Relaxed structures: Ni4GeSi

A uniaxial stress strained Ni4GeSi along [010]. Positive strain is tensile. Indices refer to the conventional cell of the ordered crystal (Pmn21). The atoms and the rest of the lattice relaxed, so that the only stress is the imposed one.

Ni4GeSi (Pmn21), -1% uniaxial strain along [010], relaxed in PBEsol (VASP):
{"group": "Pmn2_1", "cell": {"a": 3.757, "b": 4.946, "c": 7.111}, "sites": [["Ge", "2a", 0, 0.5411, 0.8872], ["Ni", "2a", 0, 0.0692, 0.9411], ["Ni", "2a", 0, 0.2, 0.2896], ["Ni", "2a", 0, 0.586, 0.5603], ["Ni", "2a", 0, 0.7101, 0.2081], ["Si", "2a", 0, 0.0446, 0.6137]]}

Ni4GeSi (Pmn21), +1% uniaxial strain along [010], relaxed in PBEsol (VASP):
{"group": "Pmn2_1", "cell": {"a": 3.73, "b": 5.046, "c": 7.073}, "sites": [["Ge", "2a", 0, 0.5372, 0.8872], ["Ni", "2a", 0, 0.0722, 0.9401], ["Ni", "2a", 0, 0.2006, 0.2917], ["Ni", "2a", 0, 0.5898, 0.5612], ["Ni", "2a", 0, 0.7126, 0.206], ["Si", "2a", 0, 0.0396, 0.6138]]}

Ni4GeSi (Pmn21), +2% uniaxial strain along [010], relaxed in PBEsol (VASP):
{"group": "Pmn2_1", "cell": {"a": 3.715, "b": 5.096, "c": 7.055}, "sites": [["Ge", "2a", 0, 0.5349, 0.8868], ["Ni", "2a", 0, 0.0741, 0.9398], ["Ni", "2a", 0, 0.2005, 0.2932], ["Ni", "2a", 0, 0.5919, 0.5615], ["Ni", "2a", 0, 0.7136, 0.2045], ["Si", "2a", 0, 0.0369, 0.6142]]}

Ni4GeSi (Pmn21), +2% uniaxial strain along [010], other dimensions held, relaxed in PBEsol (VASP):
{"group": "Pmn2_1", "cell": {"a": 3.744, "b": 5.096, "c": 7.091}, "sites": [["Ge", "2a", 0, 0.5349, 0.8866], ["Ni", "2a", 0, 0.0733, 0.9402], ["Ni", "2a", 0, 0.2009, 0.2935], ["Ni", "2a", 0, 0.591, 0.561], ["Ni", "2a", 0, 0.7139, 0.2043], ["Si", "2a", 0, 0.0369, 0.6144]]}
